Relaxed structures: Sc3FeIn3Ge2

Films of Sc3FeIn3Ge2 with (10-10) faces were cut to different thicknesses. Each has the bulk's composition, and bare surfaces. Indices refer to the conventional cell of the ordered crystal (P-62m). The in-plane lattice was held at the bulk's, and all atoms relaxed.

The (10-10) surface of Sc3FeIn3Ge2 (P-62m), 6.1 Å film, spin-polarized, relaxed in PBEsol:
9
Lattice="7.0256 0 0 0 3.9766 0 0 0 17.8487" pbc="T T F"
Sc 5.044 0 6.672
Ge 6.937 1.988 6.776
In 2.605 1.988 7.297
Sc 0.634 0 8.924
Fe 3.513 0 8.924
In 5.323 1.988 8.924
In 2.605 1.988 10.552
Ge 6.937 1.988 11.072
Sc 5.044 0 11.177

The (10-10) surface of Sc3FeIn3Ge2 (P-62m), 12.2 Å film, relaxed in PBEsol:
18
Lattice="7.0256 0 0 0 3.9766 0 0 0 23.9361" pbc="T T F"
Sc 5.055 0 6.761
Ge 6.932 1.988 6.874
In 2.591 1.988 7.327
Fe 3.539 0 8.833
Sc 0.686 0 8.864
In 5.275 1.988 9.012
In 2.631 1.988 10.332
Ge 0.002 1.988 11.033
Sc 4.904 0 11.378
Sc 1.392 0 12.558
Ge 3.515 1.988 12.903
In 6.143 1.988 13.604
In 1.762 1.988 14.924
Fe 0.026 0 15.103
Sc 4.199 0 15.072
In 6.104 1.988 16.609
Ge 3.419 1.988 17.062
Sc 1.542 0 17.175

The (10-10) surface of Sc3FeIn3Ge2 (P-62m), 18.3 Å film, relaxed in PBEsol:
27
Lattice="7.0256 0 0 0 3.9766 0 0 0 30.0235" pbc="T T F"
Sc 5.051 0 6.751
Ge 6.926 1.988 6.859
In 2.585 1.988 7.333
Fe 3.533 0 8.836
Sc 0.685 0 8.872
In 5.276 1.988 9.003
In 2.648 1.988 10.349
Ge 0.019 1.988 10.991
Sc 4.911 0 11.387
Sc 1.396 0 12.59
Ge 3.503 1.988 12.954
In 6.156 1.988 13.528
Fe 0.005 0 15.012
Sc 4.224 0 15.012
In 1.725 1.988 15.012
In 6.156 1.988 16.495
Ge 3.503 1.988 17.07
Sc 1.396 0 17.433
Sc 4.911 0 18.636
Ge 0.019 1.988 19.032
In 2.648 1.988 19.674
In 5.276 1.988 21.021
Sc 0.685 0 21.152
Fe 3.533 0 21.187
In 2.585 1.988 22.69
Ge 6.926 1.988 23.164
Sc 5.051 0 23.272
